Crystal record: Lu3IrO6 (R-3)

Lu3IrO6 was modelled from Sc3IrO6 (R-3) by replacing Sc by Lu.

How was it computed?
VASP relaxed the cell in r2SCAN, with PBE PAW potentials (O, Lu, Ir), a 520 eV cutoff, Gaussian smearing of 0.02 eV. That geometry also served for the hybrid HSE06 (VASP). A copy was also relaxed with PBEsol (GPAW).

Computing times, on virtual CPUs of a shared Intel Xeon server
Method | k-points | One run
r2SCAN (VASP) | 4×4×4 | not given
r2SCAN (GPAW) | 4×4×4 | 16 min on 8 CPUs
PBEsol (GPAW) | 4×4×4 | 7 min on 8 CPUs
LAK (VASP) | 4×4×4 | not given
MS1 (VASP) | 4×4×4 | not given
HSE06 (VASP) | 2×2×2 | not given
B3PW91 (VASP) | 2×2×2 | not given
One run is the wall time to compute the 20-atom cell from scratch, at fixed geometry with those k-points, plus any analysis of its bands, orbitals and charges, which differs between methods.

Spin-orbit coupling is left out of the properties listed below, though the crystal holds Ir.

What does the calculation predict?
Band gap (eV): r2SCAN gives 2.52, HSE06 gives 3.95, PBEsol gives 2.08
Formation energy (eV/atom): r2SCAN gives −3.065, PBEsol gives −2.804
Volume per atom (Å³): r2SCAN gives 13.27, PBEsol gives 12.98
Harmonic-mean electron mass (m_e): r2SCAN gives 2.707

In r2SCAN the gap is direct; the valence edge is mainly Ir d and O p; the conduction edge is mainly Ir d.

What is known of its stability?
At 0 K, the machine-learned potential MACE-MPA-0 finds no imaginary vibration at the zone centre.

Where are the atoms?
data_Lu3IrO6
_symmetry_space_group_name_H-M 'R-3'
_symmetry_Int_Tables_number 148
_cell_length_a 9.297
_cell_length_b 9.297
_cell_length_c 10.634
_cell_angle_alpha 90
_cell_angle_beta 90
_cell_angle_gamma 120
loop_
_atom_site_label
_atom_site_fract_x
_atom_site_fract_y
_atom_site_fract_z
O1 0.0258 0.211 0.4031
O2 0.1871 0.1584 0.1225
Lu1 0.0429 0.2661 0.2027
Ir1 0 0 0
Ir2 0 0 0.5

Lu has 6 O at 2.18 to 2.29 Å; Ir has 6 O at 2.08 to 2.12 Å.